Computed properties of Y6AlGaSe4 (C2/m)

Y6AlGaSe4 was modelled from Y3GaSe2 (Immm) by replacing 50% of the Ga by Al in an ordered pattern.

Method
Structure relaxed by r2SCAN in our DFT code. Relaxed separately: the hybrid HSE06 (our DFT code) and PBEsol (our DFT code).

Computing times, on virtual CPUs of a shared AMD EPYC server
Method | k-points | One run
r2SCAN (our DFT code) | 6×5×6 | 2 min on 1 CPU
PBEsol (our DFT code) | 6×5×6 | 85 s on 1 CPU
rMS-RPBEl (VASP) | 6×5×6 | not given
LAK (VASP) | 6×5×6 | not given
HSE06 (our DFT code) | 6×5×6 | 66 s on 12 CPUs
One run is the wall time to compute the 12-atom cell from scratch, at fixed geometry with those k-points, plus any analysis of its bands, orbitals and charges, which differs between methods.

HSE06 tends to make a metal's bands too wide and its moments too large, so a GGA is often nearer to measurement. The density of states is a broadened average over interpolated bands, and can be 20% or more from the value at the Fermi level itself. The k-mesh alone can make changes of about 3% in the density of states, so its trend here is hardly resolved.

Structure
The crystal is monoclinic (C2/m). Its primitive cell in extended XYZ format, in Å:
12
Lattice="-5.8457 4.0001 0 5.8502 4.0068 0 2.9229 -2.0001 -6.38" pbc="T T T"
Al 2.926 4.005 0
Ga -2.922 4.002 0
Se 2.926 4.005 -4.226
Se 2.924 0.002 -4.236
Se 0.003 6.005 -2.154
Se 0.001 2.002 -2.144
Y -5.809 3.993 0
Y -0.034 4.01 0
Y 2.928 1.985 -2.124
Y -2.925 2.018 -2.124
Y -0.003 0.018 -4.256
Y 0.005 3.985 -4.256

Properties
Property | r2SCAN | HSE06 | PBEsol
Formation energy (eV/atom) | −1.591 | −1.562 | −1.427
Volume per atom (Å³) | 24.89 | 24.73 | 23.84
Bulk modulus (GPa) | n/a | n/a | 74
Density of states within 0.4 eV of E_F (states/eV per atom) | 0.24 | 0.19 | 0.28
Shear modulus (GPa) | n/a | n/a | 44
Debye temperature from elasticity (K) | n/a | n/a | 325

It has no band gap in r2SCAN, and the states at the Fermi level are mainly Y d. It has none in HSE06 either.

Stability
At 0 K, r2SCAN finds no imaginary vibration at the zone centre.